Relaxed structures: SrZn3

Films of SrZn3 with (100) faces were cut to different thicknesses. Each has the bulk's composition, and bare surfaces. Indices refer to the conventional cell of the ordered crystal (C2/m). The in-plane lattice was held at the bulk's, and all atoms relaxed.

SrZn3 (C2/m), relaxed in r2SCAN+rVV10:
{"group": "C2/m", "cell": {"a": 9.743, "b": 5.617, "c": 9.298, "beta": 110.49}, "sites": [["Sr", "2a", 0, 0, 0], ["Sr", "4i", 0.1437, 0, 0.4306], ["Zn", "2d", 0, 0.5, 0.5], ["Zn", "4i", 0.0807, 0.5, 0.2381], ["Zn", "4i", 0.1666, 0.5, 0.9966], ["Zn", "8j", 0.1704, 0.2482, 0.7607]]}

The (100) surface of SrZn3 (C2/m), 6.1 Å film, relaxed in r2SCAN:
16
Lattice="9.3476 0 0 0 5.6533 0 0 0 19.0253" pbc="T T F"
Sr 2.563 2.827 7.234
Sr 7.237 2.827 7.234
Zn 0.22 0 7.417
Zn 4.893 0 7.417
Zn 2.559 0 8.62
Zn 7.232 0 8.62
Zn 0.228 1.413 9.513
Zn 4.902 1.413 9.513
Zn 0.228 4.24 9.513
Zn 4.902 4.24 9.513
Zn 2.572 2.827 10.406
Zn 7.246 2.827 10.406
Zn 0.237 2.827 11.609
Zn 4.911 2.827 11.609
Sr 2.567 0 11.791
Sr 7.241 0 11.791

The (100) surface of SrZn3 (C2/m), 6.1 Å film, relaxed in PBEsol:
16
Lattice="9.2774 0 0 0 5.5909 0 0 0 19.0253" pbc="T T F"
Sr 2.545 2.795 7.255
Sr 7.183 2.795 7.255
Zn 0.221 0 7.401
Zn 4.86 0 7.401
Zn 2.542 0 8.645
Zn 7.181 0 8.645
Zn 0.227 1.398 9.513
Zn 4.865 1.398 9.513
Zn 0.227 4.193 9.513
Zn 4.865 4.193 9.513
Zn 2.55 2.795 10.381
Zn 7.188 2.795 10.381
Zn 0.232 2.795 11.624
Zn 4.871 2.795 11.624
Sr 2.547 0 11.771
Sr 7.186 0 11.771

The (100) surface of SrZn3 (C2/m), 6.1 Å film, relaxed in r2SCAN+rVV10:
16
Lattice="9.2975 0 0 0 5.6168 0 0 0 19.0253" pbc="T T F"
Sr 2.548 2.808 7.224
Sr 7.197 2.808 7.224
Zn 0.215 0 7.417
Zn 4.864 0 7.417
Zn 2.543 0 8.64
Zn 7.191 0 8.64
Zn 0.227 1.404 9.513
Zn 4.876 1.404 9.513
Zn 0.227 4.213 9.513
Zn 4.876 4.213 9.513
Zn 2.56 2.808 10.385
Zn 7.209 2.808 10.385
Zn 0.239 2.808 11.608
Zn 4.888 2.808 11.608
Sr 2.555 0 11.801
Sr 7.204 0 11.801

The (100) surface of SrZn3 (C2/m), 10.6 Å film, relaxed in r2SCAN:
28
Lattice="9.3476 0 0 0 5.6533 0 0 0 23.5742" pbc="T T F"
Zn 3.913 0 6.994
Sr 2.101 2.827 7.223
Zn 6.262 0 7.6
Sr 7.452 2.827 8.093
Zn 9.088 0 8.201
Zn 2.214 0 8.842
Zn 4.568 1.532 8.972
Zn 4.568 4.121 8.972
Zn 0.536 1.517 10.17
Zn 0.536 4.136 10.17
Zn 2.813 2.827 10.367
Sr 6.957 0 10.559
Zn 5.461 2.827 11.105
Sr 3.42 0 11.787
Zn 8.094 2.827 11.787
Zn 1.38 2.827 12.47
Sr 9.231 0 13.015
Zn 4.027 2.827 13.207
Zn 6.305 1.517 13.405
Zn 6.305 4.136 13.405
Zn 2.272 1.532 14.602
Zn 2.272 4.121 14.602
Zn 4.627 0 14.732
Zn 7.1 0 15.373
Sr 8.736 2.827 15.481
Zn 0.578 0 15.974
Sr 4.74 2.827 16.351
Zn 2.927 0 16.58

The (100) surface of SrZn3 (C2/m), 10.6 Å film, relaxed in PBEsol:
28
Lattice="9.2774 0 0 0 5.5909 0 0 0 23.5742" pbc="T T F"
Zn 3.88 0 6.984
Sr 2.061 2.795 7.27
Zn 6.24 0 7.605
Zn 9.021 0 8.201
Sr 7.41 2.795 8.158
Zn 2.215 0 8.867
Zn 4.538 1.508 8.973
Zn 4.538 4.083 8.973
Zn 0.529 1.484 10.198
Zn 0.529 4.107 10.198
Zn 2.792 2.795 10.376
Sr 6.908 0 10.555
Zn 5.428 2.795 11.096
Sr 3.395 0 11.787
Zn 8.033 2.795 11.787
Zn 1.362 2.795 12.478
Sr 9.159 0 13.019
Zn 3.997 2.795 13.199
Zn 6.26 1.484 13.377
Zn 6.26 4.107 13.377
Zn 2.251 1.508 14.601
Zn 2.251 4.083 14.601
Zn 4.574 0 14.707
Zn 7.046 0 15.373
Sr 8.656 2.795 15.416
Zn 0.549 0 15.969
Sr 4.728 2.795 16.305
Zn 2.909 0 16.59

The (100) surface of SrZn3 (C2/m), 10.6 Å film, relaxed in r2SCAN+rVV10:
28
Lattice="9.2975 0 0 0 5.6168 0 0 0 23.5742" pbc="T T F"
Zn 3.901 0 7
Sr 2.085 2.808 7.224
Zn 6.243 0 7.61
Sr 7.421 2.808 8.103
Zn 9.047 0 8.207
Zn 2.213 0 8.856
Zn 4.547 1.519 8.981
Zn 4.547 4.098 8.981
Zn 0.536 1.502 10.181
Zn 0.536 4.115 10.181
Zn 2.8 2.808 10.366
Sr 6.924 0 10.563
Zn 5.431 2.808 11.109
Sr 3.402 0 11.787
Zn 8.051 2.808 11.787
Zn 1.373 2.808 12.465
Sr 9.178 0 13.011
Zn 4.004 2.808 13.208
Zn 6.268 1.502 13.393
Zn 6.268 4.115 13.393
Zn 2.257 1.519 14.594
Zn 2.257 4.098 14.594
Zn 4.591 0 14.719
Zn 7.055 0 15.368
Sr 8.681 2.808 15.471
Zn 0.561 0 15.965
Sr 4.719 2.808 16.351
Zn 2.903 0 16.574

The (100) surface of SrZn3 (C2/m), 15.2 Å film, relaxed in r2SCAN:
40
Lattice="9.3476 0 0 0 5.6533 0 0 0 28.1231" pbc="T T F"
Zn 3.932 0 6.982
Sr 2.101 2.827 7.224
Zn 6.285 0 7.58
Zn 9.131 0 8.147
Sr 7.479 2.827 8.065
Zn 2.24 0 8.853
Zn 4.591 1.533 8.957
Zn 4.591 4.12 8.957
Zn 0.555 1.52 10.166
Zn 0.555 4.133 10.166
Zn 2.814 2.827 10.37
Sr 6.999 0 10.519
Zn 5.478 2.827 11.118
Sr 3.444 0 11.796
Zn 8.138 2.827 11.751
Zn 1.476 2.827 12.571
Sr 9.26 0 13.065
Zn 4.016 2.827 13.283
Zn 6.235 1.41 13.355
Zn 6.235 4.243 13.355
Zn 4.534 0 14.84
Zn 2.315 1.416 14.768
Zn 2.315 4.237 14.768
Sr 8.639 2.827 15.058
Zn 7.074 0 15.552
Sr 5.106 2.827 16.327
Zn 0.413 0 16.372
Zn 3.073 0 17.005
Sr 1.552 2.827 17.605
Zn 5.736 0 17.753
Zn 7.996 1.307 17.957
Zn 7.996 4.347 17.957
Zn 3.96 1.294 19.166
Zn 3.96 4.36 19.166
Zn 6.311 2.827 19.27
Zn 8.768 2.827 19.976
Sr 1.071 0 20.058
Zn 2.266 2.827 20.543
Sr 6.45 0 20.899
Zn 4.619 2.827 21.141

The (100) surface of SrZn3 (C2/m), 15.2 Å film, relaxed in PBEsol:
40
Lattice="9.2774 0 0 0 5.5909 0 0 0 28.1231" pbc="T T F"
Zn 3.915 0 6.985
Sr 2.078 2.795 7.286
Zn 6.278 0 7.612
Zn 9.073 0 8.173
Sr 7.453 2.795 8.159
Zn 2.251 0 8.889
Zn 4.573 1.507 8.978
Zn 4.573 4.084 8.978
Zn 0.563 1.485 10.221
Zn 0.563 4.106 10.221
Zn 2.808 2.795 10.393
Sr 6.951 0 10.544
Zn 5.449 2.795 11.136
Sr 3.421 0 11.809
Zn 8.072 2.795 11.775
Zn 1.457 2.795 12.581
Sr 9.191 0 13.078
Zn 3.991 2.795 13.294
Zn 6.201 1.389 13.357
Zn 6.201 4.202 13.357
Zn 4.496 0 14.829
Zn 2.286 1.407 14.766
Zn 2.286 4.184 14.766
Sr 8.573 2.795 15.045
Zn 7.03 0 15.542
Zn 0.415 0 16.348
Sr 5.065 2.795 16.314
Zn 3.038 0 16.987
Sr 1.535 2.795 17.579
Zn 5.678 0 17.731
Zn 7.924 1.311 17.902
Zn 7.924 4.28 17.902
Zn 3.914 1.288 19.145
Zn 3.914 4.303 19.145
Zn 6.235 2.795 19.234
Sr 1.033 0 19.964
Zn 8.691 2.795 19.95
Zn 2.209 2.795 20.511
Sr 6.409 0 20.837
Zn 4.572 2.795 21.138

The (100) surface of SrZn3 (C2/m), 15.2 Å film, relaxed in r2SCAN+rVV10:
40
Lattice="9.2975 0 0 0 5.6168 0 0 0 28.1231" pbc="T T F"
Zn 3.918 0 6.999
Sr 2.086 2.808 7.237
Zn 6.265 0 7.602
Sr 7.447 2.808 8.088
Zn 9.089 0 8.168
Zn 2.24 0 8.878
Zn 4.569 1.518 8.978
Zn 4.569 4.099 8.978
Zn 0.557 1.504 10.194
Zn 0.557 4.113 10.194
Zn 2.804 2.808 10.381
Sr 6.965 0 10.536
Zn 5.447 2.808 11.131
Sr 3.424 0 11.807
Zn 8.09 2.808 11.764
Zn 1.465 2.808 12.573
Sr 9.207 0 13.073
Zn 3.994 2.808 13.291
Zn 6.204 1.401 13.356
Zn 6.204 4.216 13.356
Zn 4.511 0 14.832
Zn 2.301 1.408 14.767
Zn 2.301 4.209 14.767
Sr 8.595 2.808 15.05
Zn 7.04 0 15.55
Sr 5.081 2.808 16.316
Zn 0.415 0 16.359
Zn 3.058 0 16.992
Sr 1.54 2.808 17.587
Zn 5.701 0 17.742
Zn 7.948 1.305 17.929
Zn 7.948 4.312 17.929
Zn 3.936 1.29 19.145
Zn 3.936 4.326 19.145
Zn 6.265 2.808 19.245
Sr 1.058 0 20.035
Zn 8.713 2.808 19.955
Zn 2.24 2.808 20.521
Sr 6.419 0 20.886
Zn 4.587 2.808 21.124
